Computed properties of Nb2RuSi2 (P4/mbm)

The starting structure is a calculated one from the Alexandria database (agm003018187).

Method
r2SCAN: meta-GGA DFT (our DFT code), gave the structure
PBEsol: plane-wave DFT (our DFT code), relaxed for itself
PET-MAD-S 1.6: machine-learned potential, relaxed for itself

Computing times, on virtual CPUs of a shared Intel Xeon server
Method | k-points | One run
r2SCAN (our DFT code) | 4×4×6 | 66 s on 1 CPU
r2SCAN (VASP) | 4×4×6 | not given
PBEsol (our DFT code) | 4×4×6 | 44 s on 1 CPU
mBEEF (VASP) | 4×4×6 | not given
r2SCAN+rVV10 (our DFT code) | 4×4×6 | 30 s on 1 CPU
PET-MAD-S 1.6 | n/a | under 1 s on 1 CPU
PBEsol+DMFT (w2dynamics) | 8×6×6 | not given
One run is the wall time to compute the 10-atom cell from scratch, at fixed geometry with those k-points, plus any analysis of its bands, orbitals and charges, which differs between methods. DMFT's k-points and times are for primitive cells, which can have fewer atoms, and one run covers its bands and all the iterations of its loop.

Structure
data_Nb2RuSi2
_symmetry_space_group_name_H-M 'P4/mbm'
_symmetry_Int_Tables_number 127
_cell_length_a 6.089
_cell_length_b 6.089
_cell_length_c 4.081
_cell_angle_alpha 90
_cell_angle_beta 90
_cell_angle_gamma 90
loop_
_atom_site_label
_atom_site_fract_x
_atom_site_fract_y
_atom_site_fract_z
Si1 0.1389 0.3611 0.5
Nb1 0.3404 0.1596 0
Ru1 0 0 0.5

Properties
Property | Method and value
Formation energy (eV/atom) | r2SCAN gives −0.662, PBEsol gives −0.673, PET-MAD-S 1.6 gives −0.632
Volume per atom (Å³) | r2SCAN gives 15.13, PBEsol gives 14.92, PET-MAD-S 1.6 gives 14.94
Bulk modulus (GPa) | PBEsol gives 219, PET-MAD-S 1.6 gives 195
Shear modulus (GPa) | PBEsol gives 125, PET-MAD-S 1.6 gives 114
Debye temperature from elasticity (K) | PBEsol gives 545, PET-MAD-S 1.6 gives 519
Highest TO phonon at Γ (cm⁻¹) | PBEsol gives 449, PET-MAD-S 1.6 gives 456

It has no band gap in r2SCAN. Dynamical mean-field theory (PBEsol+DMFT in w2dynamics; U = 3 eV and J = 0.48 eV on Nb d; U = 4.7 eV and J = 0.62 eV on Ru d) describes the paramagnet at 600 K. Such results depend on U and J. The paramagnet is a Fermi liquid. It has a mass enhancement of 1.1 and no large unscreened d moment.

Stability
At 0 K, PBEsol finds no imaginary vibration at the zone centre.